Relaxed structures: HfWTe8

Films of HfWTe8 with (100) faces were cut to different thicknesses. Each has the bulk's composition, and bare surfaces. The in-plane lattice was held at the bulk's, and all atoms relaxed.

HfWTe8 (P422), relaxed in PBEsol (GPAW):
{"group": "P422", "cell": {"a": 6.461, "c": 6.852}, "sites": [["Hf", "1b", 0, 0, 0.5], ["Te", "8p", 0.1453, 0.3261, 0.2371], ["W", "1a", 0, 0, 0]]}

The (100) surface of HfWTe8 (P422), 6.5 Å film, relaxed in PBEsol (GPAW):
10
Lattice="6.4599 0 0 0 6.8518 0 0 0 17.2167" pbc="T T F"
Te 0.667 1.635 6.45
Te 5.793 5.217 6.45
Te 4.392 1.611 7.527
Te 2.068 5.241 7.527
W 0 0 8.608
Hf 0 3.426 8.608
Te 2.068 1.611 9.69
Te 4.392 5.241 9.69
Te 5.793 1.635 10.767
Te 0.667 5.217 10.767

The (100) surface of HfWTe8 (P422), 13.0 Å film, relaxed in PBEsol (GPAW):
20
Lattice="6.4599 0 0 0 6.8518 0 0 0 23.6919" pbc="T T F"
Te 0.687 1.633 6.565
Te 5.773 5.219 6.565
Te 4.392 1.622 7.631
Te 2.068 5.23 7.631
W 0 0 8.726
Hf 0 3.426 8.723
Te 2.154 1.621 9.61
Te 4.306 5.231 9.61
Te 5.461 1.628 10.809
Te 0.999 5.224 10.809
Te 0.999 1.628 12.883
Te 5.461 5.224 12.883
Te 4.306 1.621 14.082
Te 2.154 5.231 14.082
W 0 0 14.966
Hf 0 3.426 14.969
Te 2.068 1.622 16.061
Te 4.392 5.23 16.061
Te 5.773 1.633 17.127
Te 0.687 5.219 17.127

The (100) surface of HfWTe8 (P422), 19.4 Å film, relaxed in PBEsol (GPAW):
30
Lattice="6.4599 0 0 0 6.8518 0 0 0 30.1672" pbc="T T F"
Te 0.653 1.636 6.522
Te 5.806 5.215 6.522
Te 4.375 1.62 7.639
Te 2.085 5.232 7.639
W 0 0 8.705
Hf 0 3.426 8.706
Te 2.137 1.622 9.628
Te 4.323 5.229 9.628
Te 5.447 1.617 10.782
Te 1.012 5.235 10.782
Te 0.923 1.632 12.956
Te 5.537 5.22 12.956
Te 4.357 1.626 14.149
Te 2.103 5.225 14.149
W 0 0 15.084
Hf 0 3.426 15.084
Te 2.103 1.626 16.018
Te 4.357 5.225 16.018
Te 5.537 1.632 17.212
Te 0.923 5.22 17.212
Te 1.012 1.617 19.385
Te 5.447 5.235 19.385
Te 4.323 1.622 20.539
Te 2.137 5.229 20.539
W 0 0 21.462
Hf 0 3.426 21.461
Te 2.085 1.62 22.528
Te 4.375 5.232 22.528
Te 5.806 1.636 23.645
Te 0.653 5.215 23.645
